PdGeS (Pca21)

The starting structure is a calculated one, made by putting other elements into a structure from the Materials Project or the Crystallography Open Database and relaxing it with the learned potential PET-OMat.

HSE06: hybrid DFT (VASP), gave the structure
r2SCAN: meta-GGA DFT (VASP), relaxed for itself
PET-MAD-S 1.6: machine-learned potential, relaxed for itself

Computing times, on virtual CPUs of a shared Intel Xeon server
Method | k-points | One run
HSE06 (VASP) | 2×2×2 | 6.1 min on 12 CPUs
r2SCAN (VASP) | 4×4×4 | 3.4 min on 2 CPUs
mBJ (VASP) | 4×4×4 | 24 min on 1 CPU
HSE06+BSE (VASP) | 5×5×5 | 33 min on 16 CPUs
PET-MAD-S 1.6 | n/a | under 1 s on 1 CPU
One run is the wall time to compute the 12-atom cell from scratch, at fixed geometry with those k-points, plus any analysis of its bands, orbitals and charges, which differs between methods. Semilocal runs correct the energies, forces and stresses of HSE06 (VASP) for a coarse k-mesh, and a single run's time leaves them out. The time of a method with +BSE in its name includes its semilocal bands and screening, but not the run whose gap it borrows.

The formation energy's elemental references include the S8 molecule. Optical values are for the mean permittivity over polarisations, from direct transitions, broadened by 0.1 eV or more, and lack excitons, local fields and phonons. They have a k-mesh of their own (6×6×6), which can leave them a few per cent off. For HSE06 they come from its own bands, often on a coarser mesh. The onset of absorption is not the band gap. In tests on known crystals, it was typically 23% too low in PBEsol and 8% too low in r2SCAN, but 9% too high with the hybrid HSE06. The HSE06 k-mesh is coarse, which can put its gap about 0.1 eV off.

Property | Method and value
Band gap (eV) | HSE06 gives 0.53, r2SCAN gives 0.27
Formation energy (eV/atom) | HSE06 gives −0.525, r2SCAN gives −0.504, PET-MAD-S 1.6 gives −0.499
Volume per atom (Å³) | HSE06 gives 16.99, r2SCAN gives 17.26, PET-MAD-S 1.6 gives 17.33
Onset of strong absorption (10 per μm), in eV | HSE06 gives 1.37, r2SCAN gives 1.04
Reflectance at 589 nm (%) | HSE06 gives 46.9, r2SCAN gives 54.0
Refractive index at 589 nm | HSE06 gives 4.85, r2SCAN gives 5.03

In HSE06 the gap is indirect. optPBE-vdW typically makes a semiconductor's gap 1.0 eV too narrow. OptPBE-vdW in the program VASP disagrees on the band gap, giving 0.00 eV.

At 0 K, PBEsol in the program VASP finds no imaginary vibration at the zone centre.

The crystal is orthorhombic, Pca21 (No. 29), with a = 5.876 Å, b = 5.941 Å, c = 5.841 Å. Its sites are S 4a (0.616, 0.139, 0.112); Ge 4a (0.109, 0.367, 0.391); Pd 4a (0.497, 0.247, 0.500).